Relaxed structures: Ti3Pd

In Ti3Pd, one Ti atom in 24 was replaced by V, Nb or Ta. All runs used one cell of 32 atoms, in which the atoms and the lattice relaxed.

Ti3Pd (Pm-3n), relaxed in r2SCAN:
{"group": "Pm-3n", "cell": {"a": 5.041}, "sites": [["Pd", "2a", 0, 0, 0], ["Ti", "6d", 0, 0.25, 0.5]]}

Ti3Pd (Pm-3n), relaxed in PBEsol:
{"group": "Pm-3n", "cell": {"a": 4.996}, "sites": [["Pd", "2a", 0, 0, 0], ["Ti", "6d", 0, 0.25, 0.5]]}

Ti3Pd (Pm-3n), relaxed in HSE06:
{"group": "Pm-3n", "cell": {"a": 5.032}, "sites": [["Pd", "2a", 0, 0, 0], ["Ti", "6d", 0, 0.25, 0.5]]}

V substituting for Ti in Ti3Pd (Pm-3n), 1 in 24, relaxed in r2SCAN:
{"group": "I-4m2", "cell": {"a": 10.072, "c": 10.032}, "sites": [["Pd", "8i", 0, 0.2502, 0.8737], ["Pd", "8i", 0, 0.2514, 0.3761], ["Ti", "2a", 0, 0, 0], ["Ti", "2b", 0, 0, 0.5], ["Ti", "2c", 0, 0.5, 0.25], ["Ti", "4e", 0, 0, 0.2504], ["Ti", "4f", 0, 0.5, 0.5104], ["Ti", "16j", 0.1245, 0.2508, 0.1244], ["Ti", "16j", 0.1251, 0.2506, 0.6264], ["V", "2d", 0, 0.5, 0.75]]}

V substituting for Ti in Ti3Pd (Pm-3n), 1 in 24, relaxed in PBEsol:
{"group": "I-4m2", "cell": {"a": 9.979, "c": 9.95}, "sites": [["Pd", "8i", 0, 0.2503, 0.874], ["Pd", "8i", 0, 0.251, 0.3758], ["Ti", "2a", 0, 0, 0], ["Ti", "2b", 0, 0, 0.5], ["Ti", "2c", 0, 0.5, 0.25], ["Ti", "4e", 0, 0, 0.2503], ["Ti", "4f", 0, 0.5, 0.5088], ["Ti", "16j", 0.1247, 0.2506, 0.1246], ["Ti", "16j", 0.1249, 0.251, 0.6262], ["V", "2d", 0, 0.5, 0.75]]}

V substituting for Ti in Ti3Pd (Pm-3n), 1 in 24, relaxed in HSE06:
{"group": "I-4m2", "cell": {"a": 10.049, "c": 10.025}, "sites": [["Pd", "8i", 0, 0.2501, 0.8723], ["Pd", "8i", 0, 0.2529, 0.377], ["Ti", "2a", 0, 0, 0], ["Ti", "2b", 0, 0, 0.5], ["Ti", "2c", 0, 0.5, 0.25], ["Ti", "4e", 0, 0, 0.2505], ["Ti", "4f", 0, 0.5, 0.5155], ["Ti", "16j", 0.1234, 0.2514, 0.1239], ["Ti", "16j", 0.1265, 0.249, 0.6266], ["V", "2d", 0, 0.5, 0.75]]}

Nb substituting for Ti in Ti3Pd (Pm-3n), 1 in 24, relaxed in r2SCAN:
{"group": "I-4m2", "cell": {"a": 10.098, "c": 10.083}, "sites": [["Nb", "2d", 0, 0.5, 0.75], ["Pd", "8i", 0, 0.2477, 0.8748], ["Pd", "8i", 0, 0.2509, 0.3753], ["Ti", "2a", 0, 0, 0], ["Ti", "2b", 0, 0, 0.5], ["Ti", "2c", 0, 0.5, 0.25], ["Ti", "4e", 0, 0, 0.2502], ["Ti", "4f", 0, 0.5, 0.5019], ["Ti", "16j", 0.1243, 0.2498, 0.1245], ["Ti", "16j", 0.1257, 0.2486, 0.6251]]}

Nb substituting for Ti in Ti3Pd (Pm-3n), 1 in 24, relaxed in PBEsol:
{"group": "I-4m2", "cell": {"a": 10.003, "c": 10.002}, "sites": [["Nb", "2d", 0, 0.5, 0.75], ["Pd", "8i", 0, 0.248, 0.8752], ["Pd", "8i", 0, 0.2505, 0.3751], ["Ti", "2a", 0, 0, 0], ["Ti", "2b", 0, 0, 0.5], ["Ti", "2c", 0, 0.5, 0.25], ["Ti", "4e", 0, 0, 0.2501], ["Ti", "4f", 0, 0.5, 0.5004], ["Ti", "16j", 0.1245, 0.2497, 0.1247], ["Ti", "16j", 0.1255, 0.2492, 0.625]]}

Nb substituting for Ti in Ti3Pd (Pm-3n), 1 in 24, relaxed in HSE06:
{"group": "I-4m2", "cell": {"a": 10.076, "c": 10.07}, "sites": [["Nb", "2d", 0, 0.5, 0.75], ["Pd", "8i", 0, 0.248, 0.8739], ["Pd", "8i", 0, 0.2514, 0.3757], ["Ti", "2a", 0, 0, 0], ["Ti", "2b", 0, 0, 0.5], ["Ti", "2c", 0, 0.5, 0.25], ["Ti", "4e", 0, 0, 0.2502], ["Ti", "4f", 0, 0.5, 0.504], ["Ti", "16j", 0.1239, 0.25, 0.1242], ["Ti", "16j", 0.1262, 0.2478, 0.6252]]}

Ta substituting for Ti in Ti3Pd (Pm-3n), 1 in 24, relaxed in r2SCAN:
{"group": "I-4m2", "cell": {"a": 10.088, "c": 10.097}, "sites": [["Pd", "8i", 0, 0.2497, 0.3751], ["Pd", "8i", 0, 0.2513, 0.8751], ["Ta", "2a", 0, 0, 0], ["Ti", "2b", 0, 0, 0.5], ["Ti", "2c", 0, 0.5, 0.25], ["Ti", "2d", 0, 0.5, 0.75], ["Ti", "4e", 0, 0, 0.2514], ["Ti", "4f", 0, 0.5, 0.0003], ["Ti", "16j", 0.1246, 0.2506, 0.6252], ["Ti", "16j", 0.1252, 0.2501, 0.125]]}

Ta substituting for Ti in Ti3Pd (Pm-3n), 1 in 24, relaxed in PBEsol:
{"group": "I-4m2", "cell": {"a": 9.995, "c": 10.016}, "sites": [["Pd", "8i", 0, 0.2499, 0.3752], ["Pd", "8i", 0, 0.2511, 0.8748], ["Ta", "2a", 0, 0, 0], ["Ti", "2b", 0, 0, 0.5], ["Ti", "2c", 0, 0.5, 0.25], ["Ti", "2d", 0, 0.5, 0.75], ["Ti", "4e", 0, 0, 0.2526], ["Ti", "4f", 0, 0.5, 0.0002], ["Ti", "16j", 0.1247, 0.2507, 0.6251], ["Ti", "16j", 0.125, 0.2499, 0.1251]]}

Ta substituting for Ti in Ti3Pd (Pm-3n), 1 in 24, relaxed in HSE06:
{"group": "I-4m2", "cell": {"a": 10.07, "c": 10.08}, "sites": [["Pd", "8i", 0, 0.2496, 0.375], ["Pd", "8i", 0, 0.2511, 0.8755], ["Ta", "2a", 0, 0, 0], ["Ti", "2b", 0, 0, 0.5], ["Ti", "2c", 0, 0.5, 0.25], ["Ti", "2d", 0, 0.5, 0.75], ["Ti", "4e", 0, 0, 0.2509], ["Ti", "4f", 0, 0.5, 0.0001], ["Ti", "16j", 0.1244, 0.2506, 0.6253], ["Ti", "16j", 0.1253, 0.2506, 0.125]]}
